Trigonal HfZr2NbN4 from first principles

The starting structure is that of ZrN (Fm-3m), with 1/4 of the Zr replaced by Hf and 1/4 of the Zr replaced by Nb in one ordered arrangement.

How was it computed?
Our DFT code relaxed the cell in r2SCAN, with our DFT code's soft PAW datasets, plane waves to 500 eV, Gaussian smearing of 0.1 eV. A copy was also relaxed with PBEsol (our DFT code) and the machine-learned potential PET-OMat-S.

Computing times, on virtual CPUs of a shared AMD EPYC server
Method | k-points | One run
r2SCAN (our DFT code) | 13×13×13 | 1.8 min on 1 CPU
r2SCAN (VASP) | 13×13×13 | not given
PBEsol (our DFT code) | 13×13×13 | 80 s on 1 CPU
r2SCAN-L (VASP) | 13×13×13 | not given
r2SCAN+SOC (our DFT code) | 13×13×13 | 3.2 min on 6 CPUs
TM (VASP) | 13×13×13 | not given
HSE06 (our DFT code) | 12×12×12 | 55 s on 16 CPUs
PET-OMat-S | n/a | under 1 s on 1 CPU
One run is the wall time to compute the 8-atom cell from scratch, at fixed geometry with those k-points, plus any analysis of its bands, orbitals and charges, which differs between methods.

The density of states is a broadened average over interpolated bands, and can be 20% or more from the value at the Fermi level itself.

Where are the atoms?
{"space_group": "R-3m (No. 166, hexagonal axes)", "abc_angstrom": [3.206, 3.206, 31.255], "angles": [90, 90, 120], "sites": [["N", "6c", 0, 0, 0.1265], ["N", "6c", 0, 0, 0.3743], ["Zr", "6c", 0, 0, 0.2482], ["Nb", "3b", 0, 0, 0.5], ["Hf", "3a", 0, 0, 0]]}

What does the calculation predict?
Property | r2SCAN | PBEsol | PET-OMat-S
Formation energy (eV/atom) | −1.727 | −1.734 | −1.602
Volume per atom (Å³) | 11.59 | 11.35 | 11.72
Bulk modulus (GPa) | n/a | 287 | 252
Density of states at E_F (states/eV per atom) | 0.35 | 0.36 | n/a
Shear modulus (GPa) | n/a | 166 | 126
Debye temperature from elasticity (K) | n/a | 621 | 545
Highest phonon at Γ (cm⁻¹) | n/a | 533 | 510

It has no band gap in r2SCAN, and the states at the Fermi level are mainly Zr d and Nb d. It has none in HSE06 either.

What is known of its stability?
At 0 K, PBEsol finds no imaginary vibration at the zone centre, though PET-OMat-S finds it unstable, with imaginary vibration in a supercell of 32 atoms (down to 129i cm⁻¹).